Relaxed structures: PdAu

Biaxial strain was applied to PdAu in the (11-20) plane. Positive strain is tensile. Indices refer to the conventional cell of the ordered crystal (R-3m). On the cubic axes of the simpler crystal in which Pd and Au aren't told apart, (11-20) is of the type {110}. The atoms and the rest of the lattice relaxed, so that the only stress is the imposed one.

PdAu (R-3m), -3% biaxial strain in the (11-20) plane, relaxed in r2SCAN (VASP):
{"group": "C2/m", "cell": {"a": 4.797, "b": 2.981, "c": 4.741, "beta": 109.71}, "sites": [["Au", "2a", 0, 0, 0], ["Pd", "2d", 0, 0.5, 0.5]]}

PdAu (R-3m), -3% biaxial strain in the (11-20) plane, relaxed in PBEsol (VASP):
{"group": "C2/m", "cell": {"a": 4.742, "b": 2.942, "c": 4.699, "beta": 109.65}, "sites": [["Au", "2a", 0, 0, 0], ["Pd", "2d", 0, 0.5, 0.5]]}

PdAu (R-3m), -1.5% biaxial strain in the (11-20) plane, relaxed in r2SCAN (VASP):
{"group": "C2/m", "cell": {"a": 4.871, "b": 2.911, "c": 4.814, "beta": 109.71}, "sites": [["Au", "2a", 0, 0, 0], ["Pd", "2d", 0, 0.5, 0.5]]}

PdAu (R-3m), -1.5% biaxial strain in the (11-20) plane, relaxed in PBEsol (VASP):
{"group": "C2/m", "cell": {"a": 4.815, "b": 2.875, "c": 4.772, "beta": 109.65}, "sites": [["Au", "2a", 0, 0, 0], ["Pd", "2d", 0, 0.5, 0.5]]}

PdAu (R-3m), +1.5% biaxial strain in the (11-20) plane, relaxed in r2SCAN (VASP):
{"group": "C2/m", "cell": {"a": 5.019, "b": 2.812, "c": 4.961, "beta": 109.71}, "sites": [["Au", "2a", 0, 0, 0], ["Pd", "2d", 0, 0.5, 0.5]]}

PdAu (R-3m), +1.5% biaxial strain in the (11-20) plane, relaxed in PBEsol (VASP):
{"group": "C2/m", "cell": {"a": 4.962, "b": 2.78, "c": 4.917, "beta": 109.65}, "sites": [["Au", "2a", 0, 0, 0], ["Pd", "2d", 0, 0.5, 0.5]]}

PdAu (R-3m), +3% biaxial strain in the (11-20) plane, relaxed in r2SCAN (VASP):
{"group": "C2/m", "cell": {"a": 5.094, "b": 2.777, "c": 5.034, "beta": 109.71}, "sites": [["Au", "2a", 0, 0, 0], ["Pd", "2d", 0, 0.5, 0.5]]}

PdAu (R-3m), +3% biaxial strain in the (11-20) plane, relaxed in PBEsol (VASP):
{"group": "C2/m", "cell": {"a": 5.035, "b": 2.746, "c": 4.99, "beta": 109.65}, "sites": [["Au", "2a", 0, 0, 0], ["Pd", "2d", 0, 0.5, 0.5]]}

PdAu (R-3m), +3% biaxial strain in the (11-20) plane, other dimensions held, relaxed in r2SCAN (VASP):
{"group": "C2/m", "cell": {"a": 5.094, "b": 2.855, "c": 5.034, "beta": 109.71}, "sites": [["Au", "2a", 0, 0, 0], ["Pd", "2d", 0, 0.5, 0.5]]}

PdAu (R-3m), +3% biaxial strain in the (11-20) plane, other dimensions held, relaxed in PBEsol (VASP):
{"group": "C2/m", "cell": {"a": 5.035, "b": 2.822, "c": 4.99, "beta": 109.65}, "sites": [["Au", "2a", 0, 0, 0], ["Pd", "2d", 0, 0.5, 0.5]]}
